Relaxed structures: W2MoSi6

One point defect at a time was put into W2MoSi6: Mo-on-Si antisite (next to 3 Mo, 5 Si and 2 W); Mo vacancy; W-on-Mo antisite. The perfect cell has 36 atoms. Its lattice was held, and the atoms relaxed.

A neutral Mo-on-Si antisite (next to 3 Mo, 5 Si and 2 W) in W2MoSi6 (C222), 36-atom cell, relaxed in PBEsol (VASP):
36
Lattice="-4.5761 0 -6.5929 4.5761 0 -6.5929 4.5761 -7.9334 0" pbc="T T T"
W 3.417 -5.954 -12.106
W 1.145 -1.98 -12.079
Mo 2.288 -7.909 -9.889
Si 4.589 -6.622 -9.891
Si 2.288 -5.261 -9.889
Mo 0.032 -3.941 -9.914
Mo 4.544 -3.941 -9.865
Si 2.288 -2.677 -9.889
Si -0.005 -1.28 -9.893
Mo 2.288 -0.053 -9.889
Si 3.459 -7.306 -7.713
W 1.159 -5.954 -7.672
Si 3.397 -4.59 -7.681
Si 1.153 -3.324 -7.698
W -1.152 -1.973 -7.688
W 3.431 -1.98 -7.7
Si 1.122 -0.664 -7.686
W 5.702 -5.977 -7.63
W 3.45 -5.977 -5.556
Si 1.13 -7.267 -5.481
Si 5.693 -7.306 -5.473
Si 1.156 -4.602 -5.472
Si 5.755 -4.59 -5.505
Si -1.153 -3.324 -5.488
Si 3.391 -3.322 -5.466
W 1.152 -1.973 -5.497
Si -1.122 -0.664 -5.5
Si 3.454 -0.645 -5.498
Si 4.564 -6.622 -3.295
Mo 2.288 -5.312 -3.296
Si 2.288 -2.694 -3.296
Si 0.005 -1.28 -3.293
Si 3.446 -7.267 -1.112
Si 3.42 -4.602 -1.12
Si 1.185 -3.322 -1.127
Si 1.122 -0.645 -1.095

A neutral Mo vacancy in W2MoSi6 (C222), 36-atom cell, relaxed in PBEsol (VASP):
{"group": "F222", "cell": {"a": 9.152, "b": 13.186, "c": 15.867}, "sites": [["Mo", "4c", 0.25, 0.25, 0.25], ["Mo", "8f", 0, 0.2493, 0], ["Si", "8h", 0.25, 0.25, 0.0828], ["Si", "8h", 0.25, 0.25, 0.5835], ["Si", "16k", 0.0031, 0.2478, 0.828], ["Si", "16k", 0.1232, 0.0812, 0.2104], ["Si", "16k", 0.1268, 0.0838, 0.5404], ["Si", "16k", 0.1289, 0.084, 0.0413], ["Si", "16k", 0.1302, 0.0912, 0.71], ["W", "16k", 0.1246, 0.0815, 0.3741], ["W", "16k", 0.1286, 0.0833, 0.8755]]}

A neutral W-on-Mo antisite in W2MoSi6 (C222), 36-atom cell, relaxed in PBEsol (VASP):
{"group": "F222", "cell": {"a": 9.152, "b": 13.186, "c": 15.867}, "sites": [["Mo", "4c", 0.25, 0.25, 0.25], ["Mo", "8f", 0, 0.2498, 0.5], ["Si", "8h", 0.25, 0.25, 0.0816], ["Si", "8h", 0.25, 0.25, 0.5815], ["Si", "16k", 0.0002, 0.2498, 0.3318], ["Si", "16k", 0.1226, 0.0834, 0.7091], ["Si", "16k", 0.1234, 0.0837, 0.209], ["Si", "16k", 0.1264, 0.0836, 0.0409], ["Si", "16k", 0.1269, 0.0836, 0.5408], ["W", "4d", 0.25, 0.25, 0.75], ["W", "16k", 0.1248, 0.0835, 0.8751], ["W", "16k", 0.1253, 0.0833, 0.375]]}
